Crystal record: YZn5Sb (P4/mmm)

This crystal was derived from YPd5Sb (P4/mmm) by replacing Pd by Zn.

How was it computed?
Our DFT code relaxed the cell in PBEsol, with our DFT code's soft PAW datasets, plane waves to 420 eV, Gaussian smearing of 0.1 eV. A copy was also relaxed with the hybrid HSE06 (our DFT code), the machine-learned potential SevenNet-0 and r2SCAN (GPAW).

Computing times, on virtual CPUs of a shared AMD EPYC server
Method | k-points | One run
PBEsol (our DFT code) | 9×9×5 | 35 s on 1 CPU
r2SCAN (GPAW) | 9×9×5 | not given
v2-sregTM (VASP) | 9×9×5 | not given
sX-LDA (VASP) | 8×8×4 | not given
HSE06 (our DFT code) | 7×7×4 | 37 s on 4 CPUs
SevenNet-0 | n/a | under 1 s on 1 CPU
One run is the wall time to compute the 7-atom cell from scratch, at fixed geometry with those k-points, plus any analysis of its bands, orbitals and charges, which differs between methods. sX-LDA (VASP) takes its exact exchange from every second k-point along each axis.

A machine-learned potential finds that this structure, once disturbed, distorts and gains at least 30 meV per atom. HSE06 tends to make a metal's bands too wide and its moments too large, so a GGA is often nearer to measurement. The density of states is a broadened average over interpolated bands, and can be 20% or more from the value at the Fermi level itself.

Where are the atoms?
{"space_group": "P4/mmm (No. 123)", "abc_angstrom": [4.082, 4.082, 8.206], "angles": [90, 90, 90], "sites": [["Y", "1a", 0, 0, 0], ["Zn", "1c", 0.5, 0.5, 0], ["Zn", "4i", 0, 0.5, 0.2655], ["Sb", "1d", 0.5, 0.5, 0.5]]}

What does the calculation predict?
Formation energy (eV/atom): PBEsol gives −0.062, HSE06 gives −0.105, SevenNet-0 gives −0.103, r2SCAN gives −0.083
Volume per atom (Å³): PBEsol gives 19.53, HSE06 gives 20.76, SevenNet-0 gives 20.65, r2SCAN gives 20.04
Bulk modulus (GPa): PBEsol gives 67, HSE06 gives 57, SevenNet-0 gives 55
Density of states at E_F (states/eV per atom): PBEsol gives 0.47, HSE06 gives 0.35, r2SCAN gives 0.42
Shear modulus (GPa): PBEsol gives 32, HSE06 gives 30, SevenNet-0 gives 10
Debye temperature from elasticity (K): PBEsol gives 271, HSE06 gives 268, SevenNet-0 gives 153

It has no band gap in PBEsol, and the states at the Fermi level are mainly Y d and Zn p. It has none in sX-LDA or HSE06 either.

What is known of its stability?
At 0 K, PBEsol finds it unstable, with imaginary vibration at the zone centre (down to 51i cm⁻¹).